Relaxed structures: BaSrRu2O6

A uniaxial stress strained BaSrRu2O6 along [001]. Positive strain is tensile. Indices refer to the conventional cell of the ordered crystal (Imm2). The atoms and the rest of the lattice relaxed, so that the only stress is the imposed one.

BaSrRu2O6 (Imm2), -0.75% uniaxial strain along [001], spin-polarized, relaxed in r2SCAN (VASP):
{"group": "Imm2", "cell": {"a": 5.635, "b": 7.948, "c": 5.614}, "sites": [["Ba", "2b", 0, 0.5, 0.5], ["O", "2a", 0, 0, 0.05], ["O", "2b", 0, 0.5, 0.9697], ["O", "8e", 0.2435, 0.2282, 0.7435], ["Ru", "4d", 0, 0.2498, 0.0008], ["Sr", "2a", 0, 0, 0.5045]]}

BaSrRu2O6 (Imm2), -0.75% uniaxial strain along [001], spin-polarized, relaxed in PBEsol (GPAW):
{"group": "Imm2", "cell": {"a": 5.586, "b": 7.894, "c": 5.566}, "sites": [["Ba", "2b", 0, 0.5, 0.5002], ["O", "2a", 0, 0, 0.9481], ["O", "2b", 0, 0.5, 0.0299], ["O", "8e", 0.2431, 0.2276, 0.2571], ["Ru", "4d", 0, 0.2499, 0.9994], ["Sr", "2a", 0, 0, 0.4947]]}

BaSrRu2O6 (Imm2), +0.75% uniaxial strain along [001], spin-polarized, relaxed in r2SCAN (VASP):
{"group": "Imm2", "cell": {"a": 5.604, "b": 7.917, "c": 5.699}, "sites": [["Ba", "2a", 0, 0, 0.5011], ["O", "2a", 0, 0, 0.9665], ["O", "2b", 0, 0.5, 0.0526], ["O", "8e", 0.2439, 0.2728, 0.7438], ["Ru", "4d", 0, 0.2501, 0.0009], ["Sr", "2b", 0, 0.5, 0.503]]}

BaSrRu2O6 (Imm2), +0.75% uniaxial strain along [001], spin-polarized, relaxed in PBEsol (GPAW):
{"group": "Imm2", "cell": {"a": 5.555, "b": 7.864, "c": 5.65}, "sites": [["Ba", "2a", 0, 0, 0.501], ["O", "2a", 0, 0, 0.9669], ["O", "2b", 0, 0.5, 0.0544], ["O", "8e", 0.2433, 0.2733, 0.7432], ["Ru", "4d", 0, 0.25, 0.0006], ["Sr", "2b", 0, 0.5, 0.5037]]}

BaSrRu2O6 (Imm2), +1.5% uniaxial strain along [001], spin-polarized, relaxed in r2SCAN (VASP):
{"group": "Imm2", "cell": {"a": 5.59, "b": 7.902, "c": 5.741}, "sites": [["Ba", "2a", 0, 0, 0.5017], ["O", "2a", 0, 0, 0.965], ["O", "2b", 0, 0.5, 0.0537], ["O", "8e", 0.244, 0.2733, 0.7439], ["Ru", "4d", 0, 0.2501, 0.0009], ["Sr", "2b", 0, 0.5, 0.5023]]}

BaSrRu2O6 (Imm2), +1.5% uniaxial strain along [001], spin-polarized, relaxed in PBEsol (GPAW):
{"group": "Imm2", "cell": {"a": 5.541, "b": 7.849, "c": 5.692}, "sites": [["Ba", "2a", 0, 0, 0.5016], ["O", "2a", 0, 0, 0.9652], ["O", "2b", 0, 0.5, 0.0558], ["O", "8e", 0.2434, 0.274, 0.7433], ["Ru", "4d", 0, 0.25, 0.0006], ["Sr", "2b", 0, 0.5, 0.503]]}

BaSrRu2O6 (Imm2), +1.5% uniaxial strain along [001], other dimensions held, spin-polarized, relaxed in r2SCAN (VASP):
{"group": "Imm2", "cell": {"a": 5.619, "b": 7.933, "c": 5.741}, "sites": [["Ba", "2a", 0, 0, 0.5014], ["O", "2a", 0, 0, 0.966], ["O", "2b", 0, 0.5, 0.0527], ["O", "8e", 0.244, 0.2728, 0.7438], ["Ru", "4d", 0, 0.2501, 0.0009], ["Sr", "2b", 0, 0.5, 0.5027]]}

BaSrRu2O6 (Imm2), +1.5% uniaxial strain along [001], other dimensions held, spin-polarized, relaxed in PBEsol (GPAW):
{"group": "Imm2", "cell": {"a": 5.57, "b": 7.879, "c": 5.692}, "sites": [["Ba", "2a", 0, 0, 0.5013], ["O", "2a", 0, 0, 0.9659], ["O", "2b", 0, 0.5, 0.0551], ["O", "8e", 0.2434, 0.2737, 0.7432], ["Ru", "4d", 0, 0.25, 0.0007], ["Sr", "2b", 0, 0.5, 0.5036]]}
